Relaxed structures: WFePd6

In WFePd6, one Fe atom in 4 was replaced by Mn, Ni or Cu. All runs used one cell of 32 atoms, in which the atoms and the lattice relaxed.

WFePd6 (P4/mmm), spin-polarized, relaxed in r2SCAN:
{"group": "P4/mmm", "cell": {"a": 3.893, "c": 7.737}, "sites": [["Fe", "1b", 0, 0, 0.5], ["Pd", "1c", 0.5, 0.5, 0], ["Pd", "1d", 0.5, 0.5, 0.5], ["Pd", "4i", 0, 0.5, 0.2465], ["W", "1a", 0, 0, 0]]}

WFePd6 (P4/mmm), spin-polarized, relaxed in PBEsol:
{"group": "P4/mmm", "cell": {"a": 3.863, "c": 7.689}, "sites": [["Fe", "1b", 0, 0, 0.5], ["Pd", "1c", 0.5, 0.5, 0], ["Pd", "1d", 0.5, 0.5, 0.5], ["Pd", "4i", 0, 0.5, 0.2475], ["W", "1a", 0, 0, 0]]}

WFePd6 (P4/mmm), spin-polarized, relaxed in r2SCAN+rVV10:
{"group": "P4/mmm", "cell": {"a": 3.877, "c": 7.707}, "sites": [["Fe", "1b", 0, 0, 0.5], ["Pd", "1c", 0.5, 0.5, 0], ["Pd", "1d", 0.5, 0.5, 0.5], ["Pd", "4i", 0, 0.5, 0.247], ["W", "1a", 0, 0, 0]]}

Mn substituting for Fe in WFePd6 (P4/mmm), 1 in 4, spin-polarized, relaxed in r2SCAN:
{"group": "I4/mmm", "cell": {"a": 7.788, "c": 15.542}, "sites": [["Fe", "2b", 0, 0, 0.5], ["Fe", "4c", 0, 0.5, 0], ["Mn", "2a", 0, 0, 0], ["Pd", "8f", 0.25, 0.25, 0.25], ["Pd", "8h", 0.2461, 0.2461, 0.5], ["Pd", "16n", 0, 0.249, 0.3721], ["Pd", "16n", 0, 0.2518, 0.1271], ["W", "4d", 0, 0.5, 0.25], ["W", "4e", 0, 0, 0.2474]]}

Mn substituting for Fe in WFePd6 (P4/mmm), 1 in 4, spin-polarized, relaxed in PBEsol:
{"group": "I4/mmm", "cell": {"a": 7.731, "c": 15.409}, "sites": [["Fe", "2b", 0, 0, 0.5], ["Fe", "4c", 0, 0.5, 0], ["Mn", "2a", 0, 0, 0], ["Pd", "8f", 0.25, 0.25, 0.25], ["Pd", "8h", 0.2475, 0.2475, 0.5], ["Pd", "16n", 0, 0.2497, 0.3731], ["Pd", "16n", 0, 0.2513, 0.1266], ["W", "4d", 0, 0.5, 0.25], ["W", "4e", 0, 0, 0.249]]}

Mn substituting for Fe in WFePd6 (P4/mmm), 1 in 4, spin-polarized, relaxed in r2SCAN+rVV10:
{"group": "I4/mmm", "cell": {"a": 7.756, "c": 15.477}, "sites": [["Fe", "2b", 0, 0, 0.5], ["Fe", "4c", 0, 0.5, 0], ["Mn", "2a", 0, 0, 0], ["Pd", "8f", 0.25, 0.25, 0.25], ["Pd", "8h", 0.2463, 0.2463, 0.5], ["Pd", "16n", 0, 0.249, 0.3724], ["Pd", "16n", 0, 0.2518, 0.1268], ["W", "4d", 0, 0.5, 0.25], ["W", "4e", 0, 0, 0.2475]]}

Ni substituting for Fe in WFePd6 (P4/mmm), 1 in 4, spin-polarized, relaxed in r2SCAN:
{"group": "I4/mmm", "cell": {"a": 7.781, "c": 15.464}, "sites": [["Fe", "2b", 0, 0, 0.5], ["Fe", "4c", 0, 0.5, 0], ["Ni", "2a", 0, 0, 0], ["Pd", "8f", 0.25, 0.25, 0.25], ["Pd", "8h", 0.2475, 0.2475, 0.5], ["Pd", "16n", 0, 0.2486, 0.3727], ["Pd", "16n", 0, 0.2512, 0.1266], ["W", "4d", 0, 0.5, 0.25], ["W", "4e", 0, 0, 0.2472]]}

Ni substituting for Fe in WFePd6 (P4/mmm), 1 in 4, spin-polarized, relaxed in PBEsol (doubtful):
{"group": "I4/mmm", "cell": {"a": 7.722, "c": 15.336}, "sites": [["Fe", "2b", 0, 0, 0.5], ["Fe", "4c", 0, 0.5, 0], ["Ni", "2a", 0, 0, 0], ["Pd", "8f", 0.25, 0.25, 0.25], ["Pd", "8h", 0.2492, 0.2492, 0.5], ["Pd", "16n", 0, 0.2492, 0.3736], ["Pd", "16n", 0, 0.2505, 0.1262], ["W", "4d", 0, 0.5, 0.25], ["W", "4e", 0, 0, 0.249]]}

Ni substituting for Fe in WFePd6 (P4/mmm), 1 in 4, spin-polarized, relaxed in r2SCAN+rVV10:
{"group": "I4/mmm", "cell": {"a": 7.749, "c": 15.398}, "sites": [["Fe", "2b", 0, 0, 0.5], ["Fe", "4c", 0, 0.5, 0], ["Ni", "2a", 0, 0, 0], ["Pd", "8f", 0.25, 0.25, 0.25], ["Pd", "8h", 0.2478, 0.2478, 0.5], ["Pd", "16n", 0, 0.2486, 0.373], ["Pd", "16n", 0, 0.2511, 0.1263], ["W", "4d", 0, 0.5, 0.25], ["W", "4e", 0, 0, 0.2473]]}

Cu substituting for Fe in WFePd6 (P4/mmm), 1 in 4, spin-polarized, relaxed in r2SCAN:
{"group": "I4/mmm", "cell": {"a": 7.776, "c": 15.491}, "sites": [["Cu", "2a", 0, 0, 0], ["Fe", "2b", 0, 0, 0.5], ["Fe", "4c", 0, 0.5, 0], ["Pd", "8f", 0.25, 0.25, 0.25], ["Pd", "8h", 0.2455, 0.2455, 0.5], ["Pd", "16n", 0, 0.2487, 0.3721], ["Pd", "16n", 0, 0.2513, 0.1264], ["W", "4d", 0, 0.5, 0.25], ["W", "4e", 0, 0, 0.247]]}

Cu substituting for Fe in WFePd6 (P4/mmm), 1 in 4, spin-polarized, relaxed in PBEsol:
{"group": "I4/mmm", "cell": {"a": 7.725, "c": 15.357}, "sites": [["Cu", "2a", 0, 0, 0], ["Fe", "2b", 0, 0, 0.5], ["Fe", "4c", 0, 0.5, 0], ["Pd", "8f", 0.25, 0.25, 0.25], ["Pd", "8h", 0.2474, 0.2474, 0.5], ["Pd", "16n", 0, 0.2494, 0.3732], ["Pd", "16n", 0, 0.2511, 0.1263], ["W", "4d", 0, 0.5, 0.25], ["W", "4e", 0, 0, 0.2487]]}

Cu substituting for Fe in WFePd6 (P4/mmm), 1 in 4, spin-polarized, relaxed in r2SCAN+rVV10:
{"group": "I4/mmm", "cell": {"a": 7.745, "c": 15.424}, "sites": [["Cu", "2a", 0, 0, 0], ["Fe", "2b", 0, 0, 0.5], ["Fe", "4c", 0, 0.5, 0], ["Pd", "8f", 0.25, 0.25, 0.25], ["Pd", "8h", 0.2458, 0.2458, 0.5], ["Pd", "16n", 0, 0.2488, 0.3724], ["Pd", "16n", 0, 0.2513, 0.1261], ["W", "4d", 0, 0.5, 0.25], ["W", "4e", 0, 0, 0.2471]]}
